Relaxed structures: LaAlO3

In LaAlO3, every O atom was replaced by S or Se. Each began in the structure of LaAlO3, and the atoms and the lattice relaxed within its symmetry.

LaAlO3 (Pm-3m), unstable to distortion according to a learned potential, relaxed in r2SCAN (VASP):
{"group": "Pm-3m", "cell": {"a": 3.784}, "sites": [["Al", "1b", 0.5, 0.5, 0.5], ["La", "1a", 0, 0, 0], ["O", "3c", 0, 0.5, 0.5]]}

LaAlO3 (Pm-3m), unstable to distortion according to a learned potential, relaxed in r2SCAN+D3(BJ) (VASP):
{"group": "Pm-3m", "cell": {"a": 3.772}, "sites": [["Al", "1b", 0.5, 0.5, 0.5], ["La", "1a", 0, 0, 0], ["O", "3c", 0, 0.5, 0.5]]}

LaAlO3 (Pm-3m), unstable to distortion according to a learned potential, relaxed in revM06 (VASP):
{"group": "Pm-3m", "cell": {"a": 3.787}, "sites": [["Al", "1b", 0.5, 0.5, 0.5], ["La", "1a", 0, 0, 0], ["O", "3c", 0, 0.5, 0.5]]}

LaAlS3 (Pm-3m), unstable to distortion according to a learned potential, relaxed in r2SCAN (VASP):
{"group": "Pm-3m", "cell": {"a": 4.66}, "sites": [["Al", "1b", 0.5, 0.5, 0.5], ["La", "1a", 0, 0, 0], ["S", "3c", 0, 0.5, 0.5]]}

LaAlS3 (Pm-3m), unstable to distortion according to a learned potential, relaxed in PBEsol (VASP):
{"group": "Pm-3m", "cell": {"a": 4.622}, "sites": [["Al", "1b", 0.5, 0.5, 0.5], ["La", "1a", 0, 0, 0], ["S", "3c", 0, 0.5, 0.5]]}

LaAlS3 (Pm-3m), unstable to distortion according to a learned potential, relaxed in LDA (Quantum ESPRESSO):
{"group": "Pm-3m", "cell": {"a": 4.588}, "sites": [["Al", "1b", 0.5, 0.5, 0.5], ["La", "1a", 0, 0, 0], ["S", "3c", 0, 0.5, 0.5]]}

LaAlS3 (Pm-3m), unstable to distortion according to a learned potential, relaxed in r2SCAN+D3(BJ) (VASP):
{"group": "Pm-3m", "cell": {"a": 4.636}, "sites": [["Al", "1b", 0.5, 0.5, 0.5], ["La", "1a", 0, 0, 0], ["S", "3c", 0, 0.5, 0.5]]}

LaAlS3 (Pm-3m), unstable to distortion according to a learned potential, relaxed in revM06 (VASP):
{"group": "Pm-3m", "cell": {"a": 4.667}, "sites": [["Al", "1b", 0.5, 0.5, 0.5], ["La", "1a", 0, 0, 0], ["S", "3c", 0, 0.5, 0.5]]}

LaAlSe3 (Pm-3m), unstable to distortion according to a learned potential, relaxed in PBEsol (VASP):
{"group": "Pm-3m", "cell": {"a": 4.88}, "sites": [["Al", "1b", 0.5, 0.5, 0.5], ["La", "1a", 0, 0, 0], ["Se", "3c", 0, 0.5, 0.5]]}

LaAlSe3 (Pm-3m), unstable to distortion according to a learned potential, relaxed in LDA (Quantum ESPRESSO):
{"group": "Pm-3m", "cell": {"a": 4.839}, "sites": [["Al", "1b", 0.5, 0.5, 0.5], ["La", "1a", 0, 0, 0], ["Se", "3c", 0, 0.5, 0.5]]}

LaAlSe3 (Pm-3m), unstable to distortion according to a learned potential, relaxed in r2SCAN+D3(BJ) (VASP):
{"group": "Pm-3m", "cell": {"a": 4.889}, "sites": [["Al", "1b", 0.5, 0.5, 0.5], ["La", "1a", 0, 0, 0], ["Se", "3c", 0, 0.5, 0.5]]}
